Relaxed structures: MgSc4C2S

One point defect at a time was put into MgSc4C2S: S-on-C antisite; S vacancy; Sc vacancy (6-fold site). The perfect cell has 32 atoms. Its lattice was held, and the atoms relaxed.

MgSc4C2S (P-6m2), relaxed in r2SCAN+rVV10:
{"group": "P-6m2", "cell": {"a": 3.383, "c": 14.097}, "sites": [["C", "2i", "2/3", "1/3", 0.2862], ["Mg", "1a", 0, 0, 0], ["S", "1d", "1/3", "2/3", 0.5], ["Sc", "2g", 0, 0, 0.3759], ["Sc", "2h", "1/3", "2/3", 0.2032]]}

A neutral S-on-C antisite in MgSc4C2S (P-6m2), 32-atom cell, relaxed in r2SCAN:
{"group": "P3m1", "cell": {"a": 6.78, "c": 14.133}, "sites": [["C", "1a", 0, 0, 0.7154], ["C", "3d", 0.0006, 0.5003, 0.2868], ["C", "3d", 0.5001, 0.0001, 0.7148], ["Mg", "1c", "2/3", "1/3", 0.9983], ["Mg", "3d", 0.1672, 0.3343, 0.0008], ["S", "1a", 0, 0, 0.2806], ["S", "1b", "1/3", "2/3", 0.504], ["S", "3d", 0.332, 0.166, 0.5001], ["Sc", "1b", "1/3", "2/3", 0.2023], ["Sc", "1b", "1/3", "2/3", 0.7974], ["Sc", "1c", "2/3", "1/3", 0.376], ["Sc", "1c", "2/3", "1/3", 0.6248], ["Sc", "3d", 0.1656, 0.3311, 0.6263], ["Sc", "3d", 0.176, 0.352, 0.3789], ["Sc", "3d", 0.3345, 0.1673, 0.7981], ["Sc", "3d", 0.3652, 0.1826, 0.1946]]}

A neutral S-on-C antisite in MgSc4C2S (P-6m2), 32-atom cell, relaxed in PBEsol:
{"group": "P3m1", "cell": {"a": 6.716, "c": 14.016}, "sites": [["C", "1a", 0, 0, 0.716], ["C", "3d", 0.0002, 0.5001, 0.2863], ["C", "3d", 0.5001, 0.0001, 0.7151], ["Mg", "1c", "2/3", "1/3", 0.9978], ["Mg", "3d", 0.1671, 0.3342, 0.001], ["S", "1a", 0, 0, 0.2806], ["S", "1b", "1/3", "2/3", 0.5041], ["S", "3d", 0.3319, 0.1659, 0.5001], ["Sc", "1b", "1/3", "2/3", 0.2027], ["Sc", "1b", "1/3", "2/3", 0.797], ["Sc", "1c", "2/3", "1/3", 0.3768], ["Sc", "1c", "2/3", "1/3", 0.6242], ["Sc", "3d", 0.1657, 0.3313, 0.6257], ["Sc", "3d", 0.1754, 0.3509, 0.3794], ["Sc", "3d", 0.3346, 0.1673, 0.7976], ["Sc", "3d", 0.3648, 0.1824, 0.1951]]}

A neutral S-on-C antisite in MgSc4C2S (P-6m2), 32-atom cell, relaxed in r2SCAN+rVV10:
{"group": "P3m1", "cell": {"a": 6.765, "c": 14.097}, "sites": [["C", "1a", 0, 0, 0.7156], ["C", "3d", 0.0006, 0.5003, 0.2867], ["C", "3d", 0.5001, 0.0001, 0.7148], ["Mg", "1c", "2/3", "1/3", 0.998], ["Mg", "3d", 0.1671, 0.3343, 0.0008], ["S", "1a", 0, 0, 0.2806], ["S", "1b", "1/3", "2/3", 0.5041], ["S", "3d", 0.332, 0.166, 0.5001], ["Sc", "1b", "1/3", "2/3", 0.2019], ["Sc", "1b", "1/3", "2/3", 0.7979], ["Sc", "1c", "2/3", "1/3", 0.376], ["Sc", "1c", "2/3", "1/3", 0.6248], ["Sc", "3d", 0.1656, 0.3312, 0.6263], ["Sc", "3d", 0.1759, 0.3519, 0.3789], ["Sc", "3d", 0.3345, 0.1673, 0.7986], ["Sc", "3d", 0.3648, 0.1824, 0.1941]]}

A neutral S vacancy in MgSc4C2S (P-6m2), 32-atom cell, relaxed in r2SCAN:
{"group": "P-6m2", "cell": {"a": 6.78, "c": 14.133}, "sites": [["C", "2i", "2/3", "1/3", 0.288], ["C", "6n", 0.1668, 0.3336, 0.287], ["Mg", "1c", "1/3", "2/3", 0], ["Mg", "3j", 0.3336, 0.1668, 0], ["S", "3k", 0.5004, 0.0009, 0.5], ["Sc", "2g", 0, 0, 0.2045], ["Sc", "2h", "1/3", "2/3", 0.3755], ["Sc", "6n", 0.0008, 0.5004, 0.2032], ["Sc", "6n", 0.3341, 0.1671, 0.3751]]}

A neutral S vacancy in MgSc4C2S (P-6m2), 32-atom cell, relaxed in PBEsol:
{"group": "P-6m2", "cell": {"a": 6.716, "c": 14.016}, "sites": [["C", "2i", "2/3", "1/3", 0.2876], ["C", "6n", 0.1666, 0.3333, 0.2867], ["Mg", "1c", "1/3", "2/3", 0], ["Mg", "3j", 0.3338, 0.1669, 0], ["S", "3k", 0.5008, 0.0016, 0.5], ["Sc", "2g", 0, 0, 0.2046], ["Sc", "2h", "1/3", "2/3", 0.3763], ["Sc", "6n", 0.0012, 0.5006, 0.2034], ["Sc", "6n", 0.3357, 0.1679, 0.375]]}

A neutral S vacancy in MgSc4C2S (P-6m2), 32-atom cell, relaxed in r2SCAN+rVV10:
{"group": "P-6m2", "cell": {"a": 6.765, "c": 14.097}, "sites": [["C", "2h", "1/3", "2/3", 0.2881], ["C", "6n", 0.3331, 0.1666, 0.2869], ["Mg", "1a", 0, 0, 0], ["Mg", "3j", 0.0003, 0.5001, 0], ["S", "3k", 0.1671, 0.3341, 0.5], ["Sc", "2g", 0, 0, 0.3756], ["Sc", "2i", "2/3", "1/3", 0.204], ["Sc", "6n", 0.0003, 0.5002, 0.3754], ["Sc", "6n", 0.1664, 0.3327, 0.2029]]}

A neutral Sc vacancy (6-fold site) in MgSc4C2S (P-6m2), 32-atom cell, relaxed in r2SCAN:
{"group": "P3m1", "cell": {"a": 6.78, "c": 14.133}, "sites": [["C", "1b", "1/3", "2/3", 0.2908], ["C", "1b", "1/3", "2/3", 0.7163], ["C", "3d", 0.3341, 0.1671, 0.7154], ["C", "3d", 0.3543, 0.1771, 0.2786], ["Mg", "1a", 0, 0, 0.9997], ["Mg", "3d", 0.0091, 0.5045, 0.9972], ["S", "1c", "2/3", "1/3", 0.5008], ["S", "3d", 0.1667, 0.3334, 0.503], ["Sc", "1a", 0, 0, 0.6175], ["Sc", "1c", "2/3", "1/3", 0.2001], ["Sc", "1c", "2/3", "1/3", 0.7935], ["Sc", "3d", 0.0049, 0.5024, 0.6213], ["Sc", "3d", 0.1605, 0.321, 0.2157], ["Sc", "3d", 0.1656, 0.3313, 0.794], ["Sc", "3d", 0.5021, 0.0043, 0.3764]]}

A neutral Sc vacancy (6-fold site) in MgSc4C2S (P-6m2), 32-atom cell, relaxed in PBEsol:
{"group": "P3m1", "cell": {"a": 6.716, "c": 14.016}, "sites": [["C", "1b", "1/3", "2/3", 0.2904], ["C", "1b", "1/3", "2/3", 0.7166], ["C", "3d", 0.334, 0.167, 0.7156], ["C", "3d", 0.354, 0.177, 0.2786], ["Mg", "1a", 0, 0, 0.0002], ["Mg", "3d", 0.0082, 0.5041, 0.9979], ["S", "1c", "2/3", "1/3", 0.5007], ["S", "3d", 0.166, 0.332, 0.5021], ["Sc", "1a", 0, 0, 0.6182], ["Sc", "1c", "2/3", "1/3", 0.1997], ["Sc", "1c", "2/3", "1/3", 0.7937], ["Sc", "3d", 0.0047, 0.5023, 0.621], ["Sc", "3d", 0.161, 0.3221, 0.2149], ["Sc", "3d", 0.1658, 0.3317, 0.7941], ["Sc", "3d", 0.5018, 0.0037, 0.3772]]}

A neutral Sc vacancy (6-fold site) in MgSc4C2S (P-6m2), 32-atom cell, relaxed in r2SCAN+rVV10:
{"group": "P3m1", "cell": {"a": 6.765, "c": 14.097}, "sites": [["C", "1b", "1/3", "2/3", 0.2907], ["C", "1b", "1/3", "2/3", 0.7163], ["C", "3d", 0.3341, 0.1671, 0.7154], ["C", "3d", 0.3541, 0.177, 0.2786], ["Mg", "1a", 0, 0, 0.9998], ["Mg", "3d", 0.009, 0.5045, 0.9975], ["S", "1c", "2/3", "1/3", 0.5009], ["S", "3d", 0.1664, 0.3329, 0.5027], ["Sc", "1a", 0, 0, 0.6177], ["Sc", "1c", "2/3", "1/3", 0.1998], ["Sc", "1c", "2/3", "1/3", 0.7939], ["Sc", "3d", 0.0048, 0.5024, 0.6213], ["Sc", "3d", 0.1606, 0.3212, 0.2152], ["Sc", "3d", 0.1657, 0.3313, 0.7944], ["Sc", "3d", 0.5021, 0.0041, 0.3764]]}
